Computed properties of Cd2AsCl (P3m1)

The starting structure is that of CdSe (P6_3mc), with Se replaced by equal parts of As and Cl in one ordered arrangement.

We optimised the atoms and lattice with plane-wave PBE in GPAW, keeping the symmetry. For comparison we relaxed it with the machine-learned potential MACE-MPA-0, LAK (VASP) and PBEsol (Quantum ESPRESSO).

Computing times, on virtual CPUs of a shared server
Method | k-points | One run
PBE (GPAW) | 9×9×5 | 77 s on 2 CPUs
PBEsol (Quantum ESPRESSO) | 9×9×5 | not given
LAK (VASP) | 9×9×5 | not given
HSEsol (VASP) | 5×5×3 | not given
MACE-MPA-0 | n/a | under 1 s on 1 CPU
One run is the wall time to compute the 4-atom cell from scratch, at fixed geometry with those k-points, plus any analysis of its bands, orbitals and charges, which differs between methods.

data_Cd2AsCl
_symmetry_space_group_name_H-M 'P3m1'
_symmetry_Int_Tables_number 156
_cell_length_a 4.495
_cell_length_b 4.495
_cell_length_c 7.073
_cell_angle_alpha 90
_cell_angle_beta 90
_cell_angle_gamma 120
loop_
_atom_site_label
_atom_site_fract_x
_atom_site_fract_y
_atom_site_fract_z
Cl1 0 0 0.3782
As1 0.3333 0.6667 0.9015
Cd1 0.3333 0.6667 0.5392
Cd2 0 0 0.9329

Method | Formation energy (eV/atom) | Volume per atom (Å³) | Highest TO phonon at Γ (cm⁻¹)
PBE | −0.409 | 30.94 | 199
MACE-MPA-0 | −0.414 | 31.90 | 206
LAK | −0.630 | 31.13 | n/a
PBEsol | −0.328 | 28.84 | n/a

It has no band gap in PBE.

At 0 K, PBE finds no imaginary vibration at the zone centre, though MACE-MPA-0 finds a vibration that is very soft or unstable.